Crystal record: V2W2MoC5 (Cm)

V2W2MoC5 was modelled from V2W2MoN5 (Cm; itself made from WN by substitution) by replacing N by C.

How was it computed?
We optimised the atoms and lattice with plane-wave r2SCAN in our DFT code, keeping the symmetry. For comparison we relaxed it with the machine-learned potential SevenNet-l3i5.

Computing times, on virtual CPUs of a shared Intel Xeon (Granite Rapids) server
Method | k-points | One run
r2SCAN (our DFT code) | 11×6×11 | 2.8 min on 4 CPUs
r2SCAN (VASP) | 11×6×11 | not given
LAK (VASP) | 11×6×11 | not given
SevenNet-l3i5 | n/a | under 1 s on 1 CPU
One run is the wall time to compute the 10-atom cell from scratch, at fixed geometry with those k-points, plus any analysis of its bands, orbitals and charges, which differs between methods.

The formation energy's elemental references include diamond-cubic C. The density of states is a broadened average over interpolated bands, and can be 20% or more from the value at the Fermi level itself.

What does the calculation predict?
Formation energy (eV/atom): r2SCAN gives −0.197, SevenNet-l3i5 gives −0.268
Volume per atom (Å³): r2SCAN gives 9.94, SevenNet-l3i5 gives 10.02
Bulk modulus (GPa): SevenNet-l3i5 gives 355
Density of states within 0.4 eV of E_F (states/eV per atom): r2SCAN gives 0.55

It has no band gap in r2SCAN, and the states at the Fermi level are mainly V d and W d.

What is known of its stability?
At 0 K, SevenNet-l3i5 finds no imaginary vibration in a supercell of 20 atoms.

Where are the atoms?
The crystal is monoclinic (Cm). Its primitive cell in JSON:
{"lattice_angstrom": [[0.0, 2.8836, 0.0], [-0.5764, 0.0, 5.6678], [6.0723, -1.4418, 0.1184]], "species": ["C", "C", "C", "C", "C", "V", "V", "Mo", "W", "W"], "fractional": [[0.532, 0.1324, 0.0641], [0.1345, 0.5319, 0.269], [0.7339, 0.9378, 0.4679], [0.3324, 0.3281, 0.6648], [0.9333, 0.7358, 0.8665], [0.8977, 0.1037, 0.7953], [0.7035, 0.3002, 0.407], [0.5015, 0.4953, 0.003], [0.0981, 0.904, 0.1963], [0.2997, 0.6975, 0.5994]]}